Orthorhombic Ru3NiSi8 from first principles

Ru3NiSi8 was derived from Co3NiSi8 (Cmmm; itself made from CoSi2 by substitution) by replacing Co by Ru.

Method
VASP relaxed the cell in PBEsol, with PBE PAW potentials (Si, Ni, Ru_pv), a 450 eV cutoff, Gaussian smearing of 0.1 eV. A copy was also relaxed with the machine-learned potential PET-OMat-S.

Computing times, on virtual CPUs of a shared server
Method | k-points | One run
PBEsol (VASP) | 6×6×9 | 3.3 min on 2 CPUs
r2SCAN (VASP) | 6×6×9 | 7.7 min on 4 CPUs
PET-OMat-S | n/a | under 1 s on 1 CPU
One run is the wall time to compute the 12-atom cell from scratch, at fixed geometry with those k-points, plus any analysis of its bands, orbitals and charges, which differs between methods.

A machine-learned potential finds that this structure, once disturbed, distorts and gains at least 82 meV per atom. Relaxed with PBEsol (GPAW) in place of PBEsol (VASP), this cell has proportions that differ by 12%, so its geometry is uncertain. The density of states is a broadened average over interpolated bands, and can be 20% or more from the value at the Fermi level itself. The properties listed below are for a state with no moment on Ni.

Structure
data_Ru3NiSi8
_symmetry_space_group_name_H-M 'Cmmm'
_symmetry_Int_Tables_number 65
_cell_length_a 7.935
_cell_length_b 11.312
_cell_length_c 3.836
_cell_angle_alpha 90
_cell_angle_beta 90
_cell_angle_gamma 90
loop_
_atom_site_label
_atom_site_fract_x
_atom_site_fract_y
_atom_site_fract_z
Si1 0.2585 0.1167 0.5
Si2 0 0.1293 0
Si3 0 0.3796 0
Ru1 0.25 0.25 0
Ru2 0 0 0.5
Ni1 0 0.5 0.5

Properties
Formation energy (eV/atom): PBEsol gives −0.370, PET-OMat-S gives −0.320
Volume per atom (Å³): PBEsol gives 14.35, PET-OMat-S gives 14.84
Bulk modulus (GPa): PET-OMat-S gives 162
Density of states within 0.4 eV of E_F (states/eV per atom): PBEsol gives 0.46

It has no band gap in PBEsol, and the states at the Fermi level are mainly Ru d and Si p. In GPAW, PBEsol gives a density of states within 0.4 eV of E_F of 0.41 states/eV per atom.

Stability
At 0 K, PET-OMat-S finds a vibration that is very soft or unstable.